Orthorhombic ZnCrFeO4 from first principles

The starting structure is Materials Project mp-1215793.

VASP relaxed the atoms and the lattice in PBE+U, with PBE PAW potentials (O, Cr_pv, Fe_pv, Zn), a 520 eV cutoff, Gaussian smearing of 0.05 eV, U = 3.7 eV on Cr d, U = 5.3 eV on Fe d and 5×5×5 k-points along the computed cell's own vectors. r2SCAN was run once at that geometry, with no U, from the same starting spins. Its potential for Cr has the 3p shell in the core. The spins are collinear and spin–orbit coupling is left out, so no moment has an orbital part. An atom's moment is the part within a sphere round it, so the atoms' moments needn't add up to the cell's. In a test, such moments on V to Ni lay typically 0.2 to 0.4 μB from measured ordered moments. In a test, a search of spin orders like the one below ended with antiparallel spins for three in four known antiferromagnets, and with parallel ones for seven in eight ferromagnets.

Computing times, on virtual CPUs of a shared Intel Xeon server
Method | k-points | Work | Runs | Total CPU time
PBE+U (VASP) | 5×5×5 | 1 cell of 14 atoms, relaxed | 6 | 52 min
r2SCAN (VASP) | 5×5×5 | 1 cell of 14 atoms, fixed geometry | 1 | 24 min
A total includes any relaxation, mostly from another method's geometry, and further runs for band edges, spin states, other properties or references, whose cells and meshes can differ.

The PBE+U formation energy is against the pure elements, each relaxed by the same method but with no U on Cr or Fe. It includes the fitted corrections of Wang et al. (2021) that the Materials Project uses: −0.687 eV for each O, −1.999 eV for each Cr and −2.256 eV for each Fe. In a test on known compounds, such values lay typically 0.05 eV per atom from measured enthalpies, and over 0.18 in one case of ten. It doesn't show whether the crystal is stable against other compounds.

The crystal is orthorhombic, Imma (No. 74), with a = 6.005 Å, b = 6.030 Å, c = 8.493 Å. These and the sites are of the conventional cell, and the computed one has 14 atoms.

Element | Site | Position | Spin moment in PBE+U (μB) | Spin moment in r2SCAN (μB)
O | 8i | 0.2736, 1/4, 0.0094 | 0.11 | 0.11
O | 8h | 0, 0.0211, 0.2617 | 0.18 | 0.22
Cr | 4b | 0, 0, 1/2 | −2.94 | −2.86
Fe | 4c | 1/4, 1/4, 1/4 | 4.29 | 4.12
Zn | 4e | 0, 3/4, 0.1266 | 0.02 | 0.02

Property | Method and value
Net spin moment of the 14-atom cell | PBE+U gives 4.00 μB, r2SCAN gives 4.00 μB
Formation energy | PBE+U gives −2.013 eV/atom
Volume | PBE+U gives 10.98 Å³ per atom

In PBE+U the state given has antiparallel spins that don't cancel, and a gap at the computed k-points. Its spins started with sizes of 4 μB on Cr and 5 μB on Fe. The crystal was first relaxed from a start with parallel spins, and two other patterns of signs were then tried at that geometry. The lower lay 29 meV per atom of Cr or Fe below the first state, so it was relaxed in its turn and is the one given. The first had parallel spins, with a net moment of 16.00 μB for this cell. An order that wasn't tried may lie lower. The relaxation kept the symmetry of the atoms and their starting spins. Any distortions of under 0.02 Å were then averaged out.